Computed properties of PbCdSnTe4 (R3m)

The starting structure is that of MnBi2Te4 (R-3m), with Mn replaced by Pb and Bi replaced by equal parts of Cd and Sn in one ordered arrangement.

Method
VASP relaxed the cell in rev-vdW-DF2, with PBE PAW potentials (Cd, Sn_d, Te, Pb_d), a 450 eV cutoff, Gaussian smearing of 0.1 eV. That geometry also served for r2SCAN (VASP).

Computing times, on virtual CPUs of a shared server
Method | k-points | One run
rev-vdW-DF2 (VASP) | 10×10×10 | 2.1 min on 8 CPUs
r2SCAN (VASP) | 10×10×10 | 8 min on 4 CPUs
One run is the wall time to compute the 7-atom cell from scratch, at fixed geometry with those k-points, plus any analysis of its bands, orbitals and charges, which differs between methods.

A machine-learned potential finds that this structure, once disturbed, distorts and gains at least 12 meV per atom. The density of states is a broadened average over interpolated bands, and can be 20% or more from the value at the Fermi level itself.

Structure
data_PbCdSnTe4
_symmetry_space_group_name_H-M 'R3m'
_symmetry_Int_Tables_number 160
_cell_length_a 4.424
_cell_length_b 4.424
_cell_length_c 38.96
_cell_angle_alpha 90
_cell_angle_beta 90
_cell_angle_gamma 120
loop_
_atom_site_label
_atom_site_fract_x
_atom_site_fract_y
_atom_site_fract_z
Cd1 0 0 0.4312
Sn1 0 0 0.5683
Te1 0 0 0.8603
Te2 0 0 0.1349
Te3 0 0 0.7185
Te4 0 0 0.2847
Pb1 0 0 0.0021

Properties
Property | Method and value
Formation energy (eV/atom) | rev-vdW-DF2 gives −0.219
Volume per atom (Å³) | rev-vdW-DF2 gives 31.45
Density of states at E_F (states/eV per atom) | rev-vdW-DF2 gives 0.60, r2SCAN gives 0.53

It has no band gap in rev-vdW-DF2, and the states at the Fermi level are mainly Te p.